Relaxed structures: Ge5SiN8

In Ge5SiN8, one Ge atom in 10 (site 5 of 5) was replaced by Al or Ga. All runs used one cell of 28 atoms, in which the atoms and the lattice relaxed.

Ga substituting for Ge (site 5 of 5) in Ge5SiN8 (Pm), 1 in 10, relaxed in PBE (Quantum ESPRESSO):
28
Lattice="-6.1641 0 0 0 4.0308 -6.999 3.082 -8.0845 -0.0191" pbc="T T T"
N -4.623 1.421 -6.814
N -1.541 1.445 -6.812
Ge -3.089 1.455 -5.783
Ge 0.007 1.455 -5.783
Ge -3.086 -1.686 -5.351
Ge 0.004 -1.686 -5.351
N 1.541 -2.519 -4.867
N -1.541 -2.56 -4.85
N -3.049 -5.171 -4.717
N -0.033 -5.171 -4.717
N -3.062 0.016 -4.601
N -0.02 0.016 -4.601
Ge -1.541 -4.307 -4.221
Ga 1.541 -4.297 -4.199
Si -3.078 0.239 -2.862
Si -0.004 0.239 -2.862
N -1.541 -4.044 -2.357
N -4.623 1.018 -2.376
N -1.541 1.025 -2.363
N 1.541 -4.041 -2.306
N -3.083 -1.366 -2.126
N 0.001 -1.366 -2.126
Ge -1.541 -2.298 -1.653
Ge -4.623 -2.31 -1.649
Ge -1.541 -5.561 -1.247
Ge 1.541 -5.551 -1.228
N -3.072 -5.572 -0.217
N -0.01 -5.572 -0.217
